Relaxed structures: Cr2Ir

One point defect at a time was put into Cr2Ir: Cr vacancy; Ir vacancy; O interstitial. The perfect cell has 24 atoms. Its lattice was held, and the atoms relaxed.

A neutral Cr vacancy in Cr2Ir (Fd-3m), 24-atom cell, relaxed in r2SCAN:
{"group": "R-3m", "cell": {"a": 9.377, "c": 11.485}, "sites": [["Cr", "9e", 0, 0.5, 0], ["Cr", "18g", 0, 0.2501, 0.5], ["Cr", "18h", 0.0803, 0.1606, 0.1573], ["Ir", "6c", 0, 0, 0.374], ["Ir", "18h", 0.0012, 0.5006, 0.3768]]}

A neutral Cr vacancy in Cr2Ir (Fd-3m), 24-atom cell, relaxed in PBEsol:
{"group": "R-3m", "cell": {"a": 9.338, "c": 11.437}, "sites": [["Cr", "9e", 0, 0.5, 0], ["Cr", "18g", 0, 0.2503, 0.5], ["Cr", "18h", 0.08, 0.1601, 0.1565], ["Ir", "6c", 0, 0, 0.3742], ["Ir", "18h", 0.002, 0.501, 0.3768]]}

A neutral Ir vacancy in Cr2Ir (Fd-3m), 24-atom cell, relaxed in r2SCAN:
{"group": "P-43m", "cell": {"a": 6.631}, "sites": [["Cr", "4e", 0.373, 0.373, 0.627], ["Cr", "12i", 0.1274, 0.1274, 0.6289], ["Ir", "3c", 0, 0.5, 0.5], ["Ir", "4e", 0.2474, 0.2474, 0.2474]]}

A neutral Ir vacancy in Cr2Ir (Fd-3m), 24-atom cell, relaxed in PBEsol:
{"group": "P-43m", "cell": {"a": 6.603}, "sites": [["Cr", "4e", 0.3738, 0.3738, 0.6262], ["Cr", "12i", 0.1268, 0.1268, 0.6288], ["Ir", "3c", 0, 0.5, 0.5], ["Ir", "4e", 0.2479, 0.2479, 0.2479]]}

A neutral O interstitial in Cr2Ir (Fd-3m), 24-atom cell, relaxed in r2SCAN:
25
Lattice="0 0 -6.6307 6.6307 0 0 0 -6.6307 0" pbc="T T T"
Cr 0.928 -2.456 -5.993
Cr 2.607 -0.776 -5.856
Cr 4.214 -5.798 -5.821
Cr 5.862 -4.15 -5.766
Ir 1.76 -5.001 -5.008
Ir 5.011 -1.621 -5.009
Cr 2.742 -2.455 -4.178
O 0.949 -2.432 -4.2
Cr 0.928 -0.639 -4.176
Cr 5.858 -5.838 -4.111
Cr 4.173 -4.156 -4.11
Ir 3.406 -6.608 -3.33
Ir 6.484 -3.528 -3.1
Cr 0.862 -5.84 -2.476
Cr 2.516 -4.151 -2.48
Cr 4.173 -2.52 -2.475
Cr 5.862 -0.864 -2.481
Ir 4.971 -5.042 -1.589
Ir 1.759 -1.623 -1.631
Cr 2.571 -5.798 -0.833
Cr 0.861 -4.156 -0.791
Cr 5.856 -2.519 -0.791
Cr 4.214 -0.81 -0.833
Ir 0.081 -6.608 -0.023
Ir 3.405 -3.301 -0.024

A neutral O interstitial in Cr2Ir (Fd-3m), 24-atom cell, relaxed in PBEsol:
25
Lattice="0 0 -6.6029 6.6029 0 0 0 -6.6029 0" pbc="T T T"
Cr 0.929 -2.438 -5.961
Cr 4.206 -5.764 -5.789
Cr 2.59 -0.776 -5.825
Cr 5.837 -4.134 -5.731
Ir 1.756 -4.978 -4.991
Ir 4.994 -1.611 -4.991
O 0.939 -2.43 -4.178
Cr 2.723 -2.438 -4.164
Cr 0.928 -0.645 -4.164
Cr 5.826 -5.806 -4.1
Cr 4.164 -4.144 -4.1
Ir 3.388 -6.582 -3.318
Ir 6.449 -3.523 -3.077
Cr 0.865 -5.807 -2.458
Cr 2.496 -4.134 -2.469
Cr 4.164 -2.502 -2.459
Cr 5.836 -0.871 -2.469
Ir 4.947 -5.023 -1.58
Ir 1.755 -1.612 -1.628
Cr 2.553 -5.765 -0.838
Cr 0.865 -4.145 -0.795
Cr 5.825 -2.503 -0.796
Cr 4.205 -0.815 -0.838
Ir 0.082 -6.582 -0.021
Ir 3.388 -3.285 -0.021
